Relaxed structures: CoPtPd2

The crystal structure of CoPtPd2 was changed from I-4m2 to Pmm2 or Pmmm. The composition was held, and the atoms and the lattice relaxed within each structure's symmetry.

CoPtPd2 (I-4m2), spin-polarized, relaxed in PBEsol:
{"group": "I-4m2", "cell": {"a": 3.804, "c": 7.637}, "sites": [["Co", "2a", 0, 0, 0], ["Pd", "2b", 0, 0, 0.5], ["Pd", "2d", 0, 0.5, 0.75], ["Pt", "2c", 0, 0.5, 0.25]]}
